Computed properties of CoGe2Al6 (P-62m)

This crystal was modelled from CoGa2Al6 (P-62m) by replacing Ga by Ge.

Method
r2SCAN: meta-GGA DFT (our DFT code), gave the structure
PBEsol: plane-wave DFT (our DFT code), relaxed for itself
SevenNet-0: machine-learned potential, relaxed for itself

Computing times, on virtual CPUs of a shared AMD EPYC server
Method | k-points | One run
r2SCAN (our DFT code) | 5×5×9 | 30 s on 1 CPU
PBEsol (our DFT code) | 5×5×9 | 18 s on 1 CPU
SCAN (VASP) | 5×5×9 | not given
HSE06 (our DFT code) | 5×5×9 | 80 s on 4 CPUs
HISS (our DFT code) | 5×5×9 | 66 s on 4 CPUs
SevenNet-0 | n/a | under 1 s on 1 CPU
PBEsol+DMFT (w2dynamics) | 10×8×8 | not given
One run is the wall time to compute the 9-atom cell from scratch, at fixed geometry with those k-points, plus any analysis of its bands, orbitals and charges, which differs between methods. DMFT's k-points and times are for primitive cells, which can have fewer atoms, and one run covers its bands and all the iterations of its loop.

The properties listed below are for a state with no moment on Co. The resistivity is only the part that phonons cause in a perfect, ordered crystal, by the Boltzmann equation with harmonic phonons and no thermal expansion. In tests, half of 74 compounds measured 1.1 to 2 times r2SCAN's value, or 1.2 to 2.1 times PBEsol's, in part from their defects. A quarter measured more, carbides often several times as much, and a few about a third less than was computed. The mean over directions is the inverse of the mean conductivity, and is near a polycrystal's value.

Structure
The crystal is hexagonal (P-62m). Its primitive cell in extended XYZ format, in Å:
9
Lattice="6.6087 0 0 -3.3043 5.7233 0 0 0 3.7488" pbc="T T T"
Al -2.095 3.628 0
Al 4.19 0 0
Al 1.209 2.095 0
Al -0.791 1.369 1.874
Al 1.581 0 1.874
Al 2.514 4.354 1.874
Co 0 0 0
Ge 3.304 1.908 1.874
Ge 0 3.816 1.874

Properties
Formation energy (eV/atom): r2SCAN gives −0.116, PBEsol gives −0.190, SevenNet-0 gives −0.189
Volume per atom (Å³): r2SCAN gives 15.75, PBEsol gives 15.69, SevenNet-0 gives 16.74
Resistivity from phonons at 300 K (mean over directions), in μΩ cm: r2SCAN gives 14.6, PBEsol gives 13.1
Bulk modulus (GPa): PBEsol gives 96

It has no band gap in r2SCAN. It has none in HSE06 or HISS either. Dynamical mean-field theory (PBEsol+DMFT in w2dynamics; U = 7.3 eV and J = 0.88 eV on Co d) describes the paramagnet at 600 K. Such results depend on U and J. The paramagnet is a Fermi liquid. It has a mass enhancement of 1.0 and no large unscreened d moment.

Stability
At 0 K, r2SCAN finds no imaginary vibration in a supercell of 144 atoms, though SevenNet-0 finds it unstable, with imaginary vibration at the zone centre (down to 50i cm⁻¹).